Computed properties of Sc5Ta4S (I4/mmm)

This crystal was modelled from Sc5Sb4S (I4/mmm) by replacing Sb by Ta.

How was it computed?
Our DFT code relaxed the cell in r2SCAN, with our DFT code's soft PAW datasets, plane waves to 500 eV, Gaussian smearing of 0.1 eV. A copy was also relaxed with the hybrid HSE06 (our DFT code) and PBEsol (our DFT code).

Computing times, on virtual CPUs of a shared Intel Xeon server
Method | k-points | One run
r2SCAN (our DFT code) | 7×7×7 | 1.9 min on 1 CPU
PBEsol (our DFT code) | 7×7×7 | 83 s on 1 CPU
HLE17 (VASP) | 7×7×7 | not given
r2SCAN+SOC (our DFT code) | 7×7×7 | 3 min on 2 CPUs
HSE06 (our DFT code) | 7×7×7 | 72 s on 12 CPUs
One run is the wall time to compute the 10-atom cell from scratch, at fixed geometry with those k-points, plus any analysis of its bands, orbitals and charges, which differs between methods.

An atom moved by 1.0 Å as the cell relaxed, so its bonds may not be those that it was built with. The cell's proportions changed by 37% as it relaxed. The formation energy's elemental references include the S8 molecule. HSE06 tends to make a metal's bands too wide and its moments too large, so a GGA is often nearer to measurement. The density of states is a broadened average over interpolated bands, and can be 20% or more from the value at the Fermi level itself.

Where are the atoms?
{"space_group": "I4/mmm (No. 139)", "abc_angstrom": [3.533, 3.533, 33.628], "angles": [90, 90, 90], "sites": [["S", "2b", 0, 0, 0.5], ["Sc", "2a", 0, 0, 0], ["Sc", "4e", 0, 0, 0.2168], ["Sc", "4e", 0, 0, 0.424], ["Ta", "4e", 0, 0, 0.1281], ["Ta", "4e", 0, 0, 0.3354]]}

What does the calculation predict?
Property | Method and value
Formation energy (eV/atom) | r2SCAN gives −0.339, HSE06 gives −0.357, PBEsol gives −0.306
Volume per atom (Å³) | r2SCAN gives 20.98, HSE06 gives 21.11, PBEsol gives 20.25
Bulk modulus (GPa) | r2SCAN gives 93, PBEsol gives 93
Density of states at E_F (states/eV per atom) | r2SCAN gives 0.81, HSE06 gives 0.58, PBEsol gives 0.91

It has no band gap in r2SCAN, and the states at the Fermi level are mainly Sc d and Ta d. It has none in HSE06 either. With 9×9×9 k-points in place of 7×7×7, r2SCAN gives a density of states at E_F of 0.92 states/eV per atom.

What is known of its stability?
At 0 K, the machine-learned potential PET-OMat-S finds no imaginary vibration in a supercell of 40 atoms.